TiCu2Al (P63/mmc)

The starting structure is a calculated one from the Open Quantum Materials Database.

Structure relaxed by r2SCAN in our DFT code. Also run on that structure: the hybrid HSE06 (our DFT code). Relaxed separately: PBEsol (our DFT code).

Computing times, on virtual CPUs of a shared AMD EPYC server
Method | k-points | One run
r2SCAN (our DFT code) | 10×10×5 | 36 s on 1 CPU
PBEsol (our DFT code) | 10×10×5 | 26 s on 1 CPU
r2SCAN+D3(BJ)-ATM (our DFT code) | 10×10×5 | 31 s on 1 CPU
r2SCAN-L (VASP) | 10×10×5 | not given
HSE06 (our DFT code) | 8×8×4 | 47 s on 4 CPUs
HISS (our DFT code) | 8×8×4 | 62 s on 4 CPUs
PBEsol+DMFT (w2dynamics) | 12×12×6 | not given
One run is the wall time to compute the 8-atom cell from scratch, at fixed geometry with those k-points, plus any analysis of its bands, orbitals and charges, which differs between methods. DMFT's k-points and times are for primitive cells, which can have fewer atoms, and one run covers its bands and all the iterations of its loop.

The resistivity is only the part that phonons cause in a perfect, ordered crystal, by the Boltzmann equation with harmonic phonons and no thermal expansion. In tests, half of 74 compounds measured 1.1 to 2 times r2SCAN's value, or 1.2 to 2.1 times PBEsol's, in part from their defects. A quarter measured more, carbides often several times as much, and a few about a third less than was computed. The mean over directions is the inverse of the mean conductivity, and is near a polycrystal's value. HSE06 tends to make a metal's bands too wide and its moments too large, so a GGA is often nearer to measurement. The density of states is a broadened average over interpolated bands, and can be 20% or more from the value at the Fermi level itself.

The crystal is hexagonal, P63/mmc (No. 194), with a = 4.107 Å, c = 7.587 Å. Its sites are Al 2a (0, 0, 0); Ti 2c (1/3, 2/3, 1/4); Cu 4f (2/3, 1/3, 0.089).

Property | r2SCAN | HSE06 | PBEsol
Formation energy (eV/atom) | −0.286 | n/a | −0.277
Volume per atom (Å³) | 13.86 | n/a | 13.69
Resistivity from phonons at 300 K (mean over directions), in μΩ cm | 30.7 | n/a | 28.5
Bulk modulus (GPa) | n/a | n/a | 144
Density of states at E_F (states/eV per atom) | 0.40 | 0.28 | 0.43
Shear modulus (GPa) | n/a | n/a | 79

It has no band gap in r2SCAN. It has none in HSE06 or HISS either. The machine-learned potential SevenNet-0 disagrees on the shear modulus, giving 29 GPa. Dynamical mean-field theory (PBEsol+DMFT in w2dynamics; U = 3.7 eV and J = 0.57 eV on Ti d) describes the paramagnet at 600 K. Such results depend on U and J. The paramagnet is a Fermi liquid. It has a mass enhancement of 1.2 and no large unscreened d moment.

A sample of this composition has been made, with a cell that fits Fm-3m (quoted by Guo et al., 2024).

At 0 K, r2SCAN finds no imaginary vibration in a supercell of 256 atoms.